Magnetic moments of PbFeCO4 (Cmce)

The starting structure is that of PbBiBO4 (Cmce), with Bi replaced by Fe, and B replaced by C.

VASP relaxed the atoms and the lattice in PBE+U, with PBE PAW potentials (C, O, Fe_pv, Pb_d), a 520 eV cutoff, Gaussian smearing of 0.05 eV, U = 5.3 eV on Fe d and 3×3×4 k-points along the computed cell's own vectors. r2SCAN was run once at that geometry, with no U, from the same starting spins. The spins are collinear and spin–orbit coupling is left out, so no moment has an orbital part. An atom's moment is the part within a sphere round it, so the atoms' moments needn't add up to the cell's. In a test, such moments on V to Ni lay typically 0.2 to 0.4 μB from measured ordered moments. In a test, a search of spin orders like the one below ended with antiparallel spins for three in four known antiferromagnets, and with parallel ones for seven in eight ferromagnets.

Computing times, on virtual CPUs of a shared server
Method | k-points | Work | Runs | Total CPU time
PBE+U (VASP) | 3×3×4 | 1 cell of 28 atoms, relaxed | 7 | 7.2 h
r2SCAN (VASP) | 3×3×4 | 1 cell of 28 atoms, fixed geometry | 1 | 2.5 h
A total includes any relaxation, mostly from another method's geometry, and further runs for band edges, spin states, other properties or references, whose cells and meshes can differ.

A machine-learned potential finds that the relaxed structure, once disturbed, distorts and gains about 9 meV per atom or more. The atoms moved far, or the cell changed much in shape, as it relaxed. So its bonds may not be those of the starting structure. The PBE+U formation energy is against the pure elements, each relaxed by the same method but with no U on Fe. It includes the fitted corrections of Wang et al. (2021) that the Materials Project uses: −0.687 eV for each O and −2.256 eV for each Fe. In a test on known compounds, such values lay typically 0.05 eV per atom from measured enthalpies, and over 0.18 in one case of ten. It doesn't show whether the crystal is stable against other compounds.

The crystal is orthorhombic (Cmce). Its 28-atom cell in extended XYZ format, in Å:
28
Lattice="5.9233 -4.8817 0 5.9233 4.8817 0 0 0 6.515" pbc="T T T"
C 2.962 2.298 1.629
C 2.962 -2.298 4.886
C 8.885 -2.298 4.886
C 8.885 2.298 1.629
O 7.891 -1.925 2.145
O 7.891 1.925 4.37
O 7.891 -2.957 5.402
O 7.891 2.957 1.113
O 3.956 1.925 4.37
O 3.956 -1.925 2.145
O 3.956 2.957 1.113
O 3.956 -2.957 5.402
O 5.923 -1.122 3.96
O 5.923 1.122 2.555
O 5.923 -3.76 0.702
O 5.923 3.76 5.813
O 2.962 0.991 1.629
O 2.962 -0.991 4.886
O 8.885 -0.991 4.886
O 8.885 0.991 1.629
Fe 7.523 0 3.257
Fe 1.6 0 0
Fe 4.324 0 3.257
Fe 10.247 0 0
Pb 5.923 -3.219 2.956
Pb 5.923 3.219 3.559
Pb 5.923 -1.663 6.213
Pb 5.923 1.663 0.302

Spin moments in μB, in the same order of atoms:
PBE+U: 0.00 0.00 0.00 0.00 0.01 0.01 −0.01 −0.01 0.01 0.01 −0.01 −0.01 0.06 0.06 −0.06 −0.06 0.00 0.00 0.00 0.00 3.75 −3.75 3.75 −3.75 0.00 0.00 0.00 0.00
r2SCAN: 0.00 0.00 0.00 0.00 0.02 0.02 −0.02 −0.02 0.02 0.02 −0.02 −0.02 0.12 0.12 −0.12 −0.12 0.00 0.00 0.00 0.00 3.65 −3.65 3.65 −3.65 0.00 0.00 0.00 0.00

Property | Method and value
Net spin moment of the 28-atom cell | PBE+U gives 0.00 μB, r2SCAN gives 0.00 μB
Formation energy | PBE+U gives −1.652 eV/atom
Volume | PBE+U gives 13.46 Å³ per atom

In PBE+U the state given has antiparallel spins that cancel, and a gap at the computed k-points. Its spins started with sizes of 5 μB on Fe. The crystal was first relaxed from a start with parallel spins, and two other patterns of signs were then tried at that geometry. The lower lay 1 meV per atom of Fe below the first state, so it was relaxed in its turn and is the one given. The first had parallel spins, with a net moment of 16.00 μB for this cell. So small a difference leaves the true order open. The relaxation kept the symmetry of the atoms and their starting spins. Any distortions of under 0.02 Å were then averaged out.